Relaxed structures: BeCdO2

In BeCdO2, every Cd atom was replaced by Mg, Ca or Mn. Each began in the structure of BeCdO2, and the atoms and the lattice relaxed within its symmetry.

BeCdO2 (I-42d), relaxed in HSE06 (VASP):
{"group": "I-42d", "cell": {"a": 4.64, "c": 7.747}, "sites": [["Be", "4b", 0, 0, 0.5], ["Cd", "4a", 0, 0, 0], ["O", "8d", 0.1505, 0.75, 0.625]]}

BeCdO2 (I-42d), relaxed in PBEsol (VASP):
{"group": "I-42d", "cell": {"a": 4.635, "c": 7.747}, "sites": [["Be", "4b", 0, 0, 0.5], ["Cd", "4a", 0, 0, 0], ["O", "8d", 0.15, 0.75, 0.625]]}

BeCdO2 (I-42d), relaxed in PBEsol+U (Quantum ESPRESSO):
{"group": "I-42d", "cell": {"a": 4.63, "c": 7.748}, "sites": [["Be", "4b", 0, 0, 0.5], ["Cd", "4a", 0, 0, 0], ["O", "8d", 0.1504, 0.75, 0.625]]}

BeCdO2 (I-42d), relaxed in TM (VASP):
{"group": "I-42d", "cell": {"a": 4.709, "c": 7.484}, "sites": [["Be", "4b", 0, 0, 0.5], ["Cd", "4a", 0, 0, 0], ["O", "8d", 0.1468, 0.75, 0.625]]}

BeMgO2 (I-42d), relaxed in r2SCAN (VASP):
{"group": "I-42d", "cell": {"a": 4.291, "c": 7.851}, "sites": [["Be", "4b", 0, 0, 0.5], ["Mg", "4a", 0, 0, 0], ["O", "8d", 0.1936, 0.75, 0.625]]}

BeMgO2 (I-42d), relaxed in TM (VASP):
{"group": "I-42d", "cell": {"a": 4.319, "c": 7.766}, "sites": [["Be", "4b", 0, 0, 0.5], ["Mg", "4a", 0, 0, 0], ["O", "8d", 0.1921, 0.75, 0.625]]}

BeCaO2 (I-42d), relaxed in HSE06 (VASP):
{"group": "I-42d", "cell": {"a": 5.013, "c": 6.468}, "sites": [["Be", "4b", 0, 0, 0.5], ["Ca", "4a", 0, 0, 0], ["O", "8d", 0.1487, 0.75, 0.625]]}

BeCaO2 (I-42d), relaxed in r2SCAN (VASP):
{"group": "I-42d", "cell": {"a": 5.038, "c": 6.406}, "sites": [["Be", "4b", 0, 0, 0.5], ["Ca", "4a", 0, 0, 0], ["O", "8d", 0.1486, 0.75, 0.625]]}

BeCaO2 (I-42d), relaxed in TM (VASP):
{"group": "I-42d", "cell": {"a": 5.073, "c": 6.286}, "sites": [["Be", "4b", 0, 0, 0.5], ["Ca", "4a", 0, 0, 0], ["O", "8d", 0.1483, 0.75, 0.625]]}

BeMnO2 (I-42d), spin-polarized, not the ground state, relaxed in r2SCAN (VASP):
{"group": "I-42d", "cell": {"a": 4.438, "c": 7.798}, "sites": [["Be", "4b", 0, 0, 0.5], ["Mn", "4a", 0, 0, 0], ["O", "8d", 0.175, 0.75, 0.625]]}

BeMnO2 (I-42d), spin-polarized, not the ground state, relaxed in PBEsol+U (Quantum ESPRESSO):
{"group": "I-42d", "cell": {"a": 4.483, "c": 7.792}, "sites": [["Be", "4b", 0, 0, 0.5], ["Mn", "4a", 0, 0, 0], ["O", "8d", 0.1701, 0.75, 0.625]]}

BeMnO2 (I-42d), spin-polarized, not the ground state, relaxed in TM (VASP):
{"group": "I-42d", "cell": {"a": 4.456, "c": 7.729}, "sites": [["Be", "4b", 0, 0, 0.5], ["Mn", "4a", 0, 0, 0], ["O", "8d", 0.1736, 0.75, 0.625]]}

BeMnO2 (I-42d), held on the lattice of BeCdO2, spin-polarized, relaxed in HSE06 (VASP):
{"group": "I-42d", "cell": {"a": 4.64, "c": 7.747}, "sites": [["Be", "4b", 0, 0, 0.5], ["Mn", "4a", 0, 0, 0], ["O", "8d", 0.1763, 0.75, 0.625]]}

BeMnO2 (I-42d), held on the lattice of BeCdO2, spin-polarized, relaxed in PBEsol (VASP):
{"group": "I-42d", "cell": {"a": 4.635, "c": 7.747}, "sites": [["Be", "4b", 0, 0, 0.5], ["Mn", "4a", 0, 0, 0], ["O", "8d", 0.1798, 0.75, 0.625]]}

BeMnO2 (I-42d), held on the lattice of BeCdO2, spin-polarized, relaxed in r2SCAN (VASP):
{"group": "I-42d", "cell": {"a": 4.665, "c": 7.679}, "sites": [["Be", "4b", 0, 0, 0.5], ["Mn", "4a", 0, 0, 0], ["O", "8d", 0.1773, 0.75, 0.625]]}

BeMnO2 (I-42d), held on the lattice of BeCdO2, spin-polarized, relaxed in TM (VASP):
{"group": "I-42d", "cell": {"a": 4.708, "c": 7.486}, "sites": [["Be", "4b", 0, 0, 0.5], ["Mn", "4a", 0, 0, 0], ["O", "8d", 0.1756, 0.75, 0.625]]}
